Relaxed structures: La

Hydrostatic pressure was applied to La. The atoms and the lattice relaxed at each pressure.

La (P63/mmc), relaxed in r2SCAN+SOC (our DFT code):
{"group": "P6_3/mmc", "cell": {"a": 3.83, "c": 5.979}, "sites": [["La", "2c", "1/3", "2/3", 0.25]]}

La (P63/mmc), at 2 GPa, relaxed in r2SCAN (our DFT code):
{"group": "P6_3/mmc", "cell": {"a": 3.721, "c": 5.867}, "sites": [["La", "2c", "1/3", "2/3", 0.25]]}

La (P63/mmc), at 2 GPa, relaxed in PBEsol (our DFT code):
{"group": "P6_3/mmc", "cell": {"a": 3.551, "c": 5.857}, "sites": [["La", "2c", "1/3", "2/3", 0.25]]}

La (P63/mmc), at 2 GPa, relaxed in PBE (GPAW):
{"group": "P6_3/mmc", "cell": {"a": 3.685, "c": 5.985}, "sites": [["La", "2c", "1/3", "2/3", 0.25]]}

La (P63/mmc), at 2 GPa, relaxed in r2SCAN+SOC (our DFT code):
{"group": "P6_3/mmc", "cell": {"a": 3.725, "c": 5.862}, "sites": [["La", "2c", "1/3", "2/3", 0.25]]}

La (P63/mmc), at 4 GPa, relaxed in r2SCAN (our DFT code):
{"group": "P6_3/mmc", "cell": {"a": 3.611, "c": 5.794}, "sites": [["La", "2c", "1/3", "2/3", 0.25]]}

La (P63/mmc), at 4 GPa, relaxed in PBEsol (our DFT code):
{"group": "P6_3/mmc", "cell": {"a": 3.474, "c": 5.755}, "sites": [["La", "2c", "1/3", "2/3", 0.25]]}

La (P63/mmc), at 4 GPa, relaxed in PBE (GPAW):
{"group": "P6_3/mmc", "cell": {"a": 3.597, "c": 5.892}, "sites": [["La", "2c", "1/3", "2/3", 0.25]]}

La (P63/mmc), at 4 GPa, relaxed in r2SCAN+SOC (our DFT code):
{"group": "P6_3/mmc", "cell": {"a": 3.615, "c": 5.789}, "sites": [["La", "2c", "1/3", "2/3", 0.25]]}

La (P63/mmc), at 8 GPa, relaxed in r2SCAN (our DFT code):
{"group": "P6_3/mmc", "cell": {"a": 3.444, "c": 5.669}, "sites": [["La", "2c", "1/3", "2/3", 0.25]]}

La (P63/mmc), at 8 GPa, relaxed in PBEsol (our DFT code):
{"group": "P6_3/mmc", "cell": {"a": 3.361, "c": 5.592}, "sites": [["La", "2c", "1/3", "2/3", 0.25]]}

La (P63/mmc), at 8 GPa, relaxed in PBE (GPAW):
{"group": "P6_3/mmc", "cell": {"a": 3.461, "c": 5.727}, "sites": [["La", "2c", "1/3", "2/3", 0.25]]}

La (P63/mmc), at 8 GPa, relaxed in r2SCAN+SOC (our DFT code):
{"group": "P6_3/mmc", "cell": {"a": 3.447, "c": 5.671}, "sites": [["La", "2c", "1/3", "2/3", 0.25]]}
